Computed properties of TaWMo2C4 (P3m1)

The starting structure is that of MoC (P-6m2), with 1/4 of the Mo replaced by Ta and 1/4 of the Mo replaced by W in one ordered arrangement.

Method
VASP relaxed the cell in r2SCAN, with PBE PAW potentials (C, Mo_sv, Ta_pv, W_sv), a 520 eV cutoff, Gaussian smearing of 0.1 eV. A copy was also relaxed with the machine-learned potential MACE-MPA-0 and LDA (GPAW).

Computing times, on virtual CPUs of a shared Intel Xeon server
Method | k-points | One run
r2SCAN (VASP) | 16×16×4 | not given
r2SCAN (GPAW) | 16×16×4 | 2.2 min on 8 CPUs
LDA (GPAW) | 16×16×4 | 2.8 min on 2 CPUs
revTPSS (VASP) | 16×16×4 | not given
MACE-MPA-0 | n/a | under 1 s on 1 CPU
One run is the wall time to compute the 8-atom cell from scratch, at fixed geometry with those k-points, plus any analysis of its bands, orbitals and charges, which differs between methods.

The formation energy's elemental references include diamond-cubic C. The density of states is a broadened average over interpolated bands, and can be 20% or more from the value at the Fermi level itself. The k-mesh alone can make changes of about 3% in the density of states, so its trend here is hardly resolved.

Structure
The crystal is trigonal (P3m1). Its primitive cell in POSCAR format:
TaWMo2C4
1.0
-1.4723 -2.55 0
2.9445 0 0
0 0 11.3689
C Mo Ta W
4 2 1 1
Direct
0.3333 0.6667 0.8772
0.3333 0.6667 0.6316
0.3333 0.6667 0.3679
0.3333 0.6667 0.1233
0 0 0.0005
0 0 0.248
0 0 0.4995
0 0 0.752

Stability
At 0 K, MACE-MPA-0 finds no imaginary vibration in a supercell of 32 atoms.

Properties
Property | Method and value
Formation energy (eV/atom) | r2SCAN gives −0.232, MACE-MPA-0 gives −0.135, LDA gives −0.258
Volume per atom (Å³) | r2SCAN gives 10.67, MACE-MPA-0 gives 10.60, LDA gives 10.23
Bulk modulus (GPa) | MACE-MPA-0 gives 390
Density of states at E_F (states/eV per atom) | r2SCAN gives 0.33, LDA gives 0.33

It has no band gap in r2SCAN.